Relaxed structures: In5AlP4As2

Biaxial strain was applied to In5AlP4As2 in the (0001) plane. Positive strain is tensile. Indices refer to the conventional cell of the ordered crystal (P3m1). The atoms and the rest of the lattice relaxed, so that the only stress is the imposed one.

In5AlP4As2 (P3m1), relaxed in HSE06:
{"group": "P3m1", "cell": {"a": 4.164, "c": 20.513}, "sites": [["Al", "1a", 0, 0, 0.1711], ["As", "1c", "2/3", "1/3", 0.1341], ["As", "1c", "2/3", "1/3", 0.7908], ["In", "1a", 0, 0, 0.4956], ["In", "1a", 0, 0, 0.8382], ["In", "1c", "2/3", "1/3", 0.0048], ["In", "1c", "2/3", "1/3", 0.329], ["In", "1c", "2/3", "1/3", 0.6622], ["P", "1a", 0, 0, 0.2869], ["P", "1a", 0, 0, 0.6205], ["P", "1a", 0, 0, 0.9628], ["P", "1c", "2/3", "1/3", 0.4538]]}

In5AlP4As2 (P3m1), +0.8% biaxial strain in the (0001) plane, relaxed in HSE06:
{"group": "P3m1", "cell": {"a": 4.197, "c": 20.43}, "sites": [["Al", "1a", 0, 0, 0.1709], ["As", "1c", "2/3", "1/3", 0.1343], ["As", "1c", "2/3", "1/3", 0.7912], ["In", "1a", 0, 0, 0.4953], ["In", "1a", 0, 0, 0.8378], ["In", "1c", "2/3", "1/3", 0.0044], ["In", "1c", "2/3", "1/3", 0.3287], ["In", "1c", "2/3", "1/3", 0.6619], ["P", "1a", 0, 0, 0.2873], ["P", "1a", 0, 0, 0.6208], ["P", "1a", 0, 0, 0.9631], ["P", "1c", "2/3", "1/3", 0.4542]]}

In5AlP4As2 (P3m1), +0.8% biaxial strain in the (0001) plane, relaxed in PBEsol:
{"group": "P3m1", "cell": {"a": 4.18, "c": 20.363}, "sites": [["Al", "1a", 0, 0, 0.1707], ["As", "1c", "2/3", "1/3", 0.1344], ["As", "1c", "2/3", "1/3", 0.7911], ["In", "1a", 0, 0, 0.4954], ["In", "1a", 0, 0, 0.838], ["In", "1c", "2/3", "1/3", 0.0045], ["In", "1c", "2/3", "1/3", 0.3289], ["In", "1c", "2/3", "1/3", 0.6618], ["P", "1a", 0, 0, 0.2874], ["P", "1a", 0, 0, 0.6207], ["P", "1a", 0, 0, 0.9631], ["P", "1c", "2/3", "1/3", 0.4542]]}

In5AlP4As2 (P3m1), +0.8% biaxial strain in the (0001) plane, relaxed in r2SCAN:
{"group": "P3m1", "cell": {"a": 4.197, "c": 20.462}, "sites": [["Al", "1a", 0, 0, 0.1708], ["As", "1c", "2/3", "1/3", 0.1344], ["As", "1c", "2/3", "1/3", 0.7911], ["In", "1a", 0, 0, 0.4954], ["In", "1a", 0, 0, 0.8379], ["In", "1c", "2/3", "1/3", 0.0046], ["In", "1c", "2/3", "1/3", 0.3288], ["In", "1c", "2/3", "1/3", 0.662], ["P", "1a", 0, 0, 0.287], ["P", "1a", 0, 0, 0.6208], ["P", "1a", 0, 0, 0.963], ["P", "1c", "2/3", "1/3", 0.4541]]}

In5AlP4As2 (P3m1), +1.6% biaxial strain in the (0001) plane, relaxed in HSE06:
{"group": "P3m1", "cell": {"a": 4.23, "c": 20.349}, "sites": [["Al", "1a", 0, 0, 0.1708], ["As", "1c", "2/3", "1/3", 0.1346], ["As", "1c", "2/3", "1/3", 0.7915], ["In", "1a", 0, 0, 0.4951], ["In", "1a", 0, 0, 0.8374], ["In", "1c", "2/3", "1/3", 0.004], ["In", "1c", "2/3", "1/3", 0.3285], ["In", "1c", "2/3", "1/3", 0.6615], ["P", "1a", 0, 0, 0.2877], ["P", "1a", 0, 0, 0.6212], ["P", "1a", 0, 0, 0.9633], ["P", "1c", "2/3", "1/3", 0.4545]]}

In5AlP4As2 (P3m1), +1.6% biaxial strain in the (0001) plane, relaxed in PBEsol:
{"group": "P3m1", "cell": {"a": 4.213, "c": 20.278}, "sites": [["Al", "1a", 0, 0, 0.1705], ["As", "1c", "2/3", "1/3", 0.1347], ["As", "1c", "2/3", "1/3", 0.7914], ["In", "1a", 0, 0, 0.495], ["In", "1a", 0, 0, 0.8375], ["In", "1c", "2/3", "1/3", 0.004], ["In", "1c", "2/3", "1/3", 0.3286], ["In", "1c", "2/3", "1/3", 0.6614], ["P", "1a", 0, 0, 0.2877], ["P", "1a", 0, 0, 0.6211], ["P", "1a", 0, 0, 0.9634], ["P", "1c", "2/3", "1/3", 0.4546]]}

In5AlP4As2 (P3m1), +1.6% biaxial strain in the (0001) plane, relaxed in r2SCAN:
{"group": "P3m1", "cell": {"a": 4.23, "c": 20.383}, "sites": [["Al", "1a", 0, 0, 0.1707], ["As", "1c", "2/3", "1/3", 0.1346], ["As", "1c", "2/3", "1/3", 0.7915], ["In", "1a", 0, 0, 0.4952], ["In", "1a", 0, 0, 0.8375], ["In", "1c", "2/3", "1/3", 0.0042], ["In", "1c", "2/3", "1/3", 0.3285], ["In", "1c", "2/3", "1/3", 0.6617], ["P", "1a", 0, 0, 0.2874], ["P", "1a", 0, 0, 0.6211], ["P", "1a", 0, 0, 0.9633], ["P", "1c", "2/3", "1/3", 0.4544]]}

In5AlP4As2 (P3m1), +2.4% biaxial strain in the (0001) plane, relaxed in HSE06:
{"group": "P3m1", "cell": {"a": 4.264, "c": 20.272}, "sites": [["Al", "1a", 0, 0, 0.1706], ["As", "1c", "2/3", "1/3", 0.1348], ["As", "1c", "2/3", "1/3", 0.7919], ["In", "1a", 0, 0, 0.4948], ["In", "1a", 0, 0, 0.837], ["In", "1c", "2/3", "1/3", 0.0036], ["In", "1c", "2/3", "1/3", 0.3282], ["In", "1c", "2/3", "1/3", 0.6612], ["P", "1a", 0, 0, 0.2881], ["P", "1a", 0, 0, 0.6215], ["P", "1a", 0, 0, 0.9635], ["P", "1c", "2/3", "1/3", 0.4548]]}

In5AlP4As2 (P3m1), +2.4% biaxial strain in the (0001) plane, relaxed in PBEsol:
{"group": "P3m1", "cell": {"a": 4.246, "c": 20.195}, "sites": [["Al", "1a", 0, 0, 0.1704], ["As", "1c", "2/3", "1/3", 0.1349], ["As", "1c", "2/3", "1/3", 0.7918], ["In", "1a", 0, 0, 0.4947], ["In", "1a", 0, 0, 0.8371], ["In", "1c", "2/3", "1/3", 0.0037], ["In", "1c", "2/3", "1/3", 0.3283], ["In", "1c", "2/3", "1/3", 0.6611], ["P", "1a", 0, 0, 0.2881], ["P", "1a", 0, 0, 0.6214], ["P", "1a", 0, 0, 0.9636], ["P", "1c", "2/3", "1/3", 0.4549]]}

In5AlP4As2 (P3m1), +2.4% biaxial strain in the (0001) plane, relaxed in r2SCAN:
{"group": "P3m1", "cell": {"a": 4.263, "c": 20.306}, "sites": [["Al", "1a", 0, 0, 0.1706], ["As", "1c", "2/3", "1/3", 0.1348], ["As", "1c", "2/3", "1/3", 0.7918], ["In", "1a", 0, 0, 0.4949], ["In", "1a", 0, 0, 0.8371], ["In", "1c", "2/3", "1/3", 0.0038], ["In", "1c", "2/3", "1/3", 0.3283], ["In", "1c", "2/3", "1/3", 0.6614], ["P", "1a", 0, 0, 0.2877], ["P", "1a", 0, 0, 0.6214], ["P", "1a", 0, 0, 0.9635], ["P", "1c", "2/3", "1/3", 0.4548]]}

In5AlP4As2 (P3m1), +2.4% biaxial strain in the (0001) plane, other dimensions held, relaxed in HSE06:
{"group": "P3m1", "cell": {"a": 4.264, "c": 20.513}, "sites": [["Al", "1a", 0, 0, 0.171], ["As", "1c", "2/3", "1/3", 0.1345], ["As", "1c", "2/3", "1/3", 0.7916], ["In", "1a", 0, 0, 0.4951], ["In", "1a", 0, 0, 0.8373], ["In", "1c", "2/3", "1/3", 0.0039], ["In", "1c", "2/3", "1/3", 0.3285], ["In", "1c", "2/3", "1/3", 0.6616], ["P", "1a", 0, 0, 0.2877], ["P", "1a", 0, 0, 0.6211], ["P", "1a", 0, 0, 0.9632], ["P", "1c", "2/3", "1/3", 0.4545]]}

In5AlP4As2 (P3m1), +2.4% biaxial strain in the (0001) plane, other dimensions held, relaxed in PBEsol:
{"group": "P3m1", "cell": {"a": 4.246, "c": 20.45}, "sites": [["Al", "1a", 0, 0, 0.1708], ["As", "1c", "2/3", "1/3", 0.1346], ["As", "1c", "2/3", "1/3", 0.7915], ["In", "1a", 0, 0, 0.4951], ["In", "1a", 0, 0, 0.8375], ["In", "1c", "2/3", "1/3", 0.004], ["In", "1c", "2/3", "1/3", 0.3286], ["In", "1c", "2/3", "1/3", 0.6615], ["P", "1a", 0, 0, 0.2878], ["P", "1a", 0, 0, 0.621], ["P", "1a", 0, 0, 0.9632], ["P", "1c", "2/3", "1/3", 0.4545]]}

In5AlP4As2 (P3m1), +2.4% biaxial strain in the (0001) plane, other dimensions held, relaxed in r2SCAN:
{"group": "P3m1", "cell": {"a": 4.263, "c": 20.545}, "sites": [["Al", "1a", 0, 0, 0.1709], ["As", "1c", "2/3", "1/3", 0.1346], ["As", "1c", "2/3", "1/3", 0.7915], ["In", "1a", 0, 0, 0.4952], ["In", "1a", 0, 0, 0.8374], ["In", "1c", "2/3", "1/3", 0.0041], ["In", "1c", "2/3", "1/3", 0.3285], ["In", "1c", "2/3", "1/3", 0.6617], ["P", "1a", 0, 0, 0.2874], ["P", "1a", 0, 0, 0.6211], ["P", "1a", 0, 0, 0.9632], ["P", "1c", "2/3", "1/3", 0.4544]]}
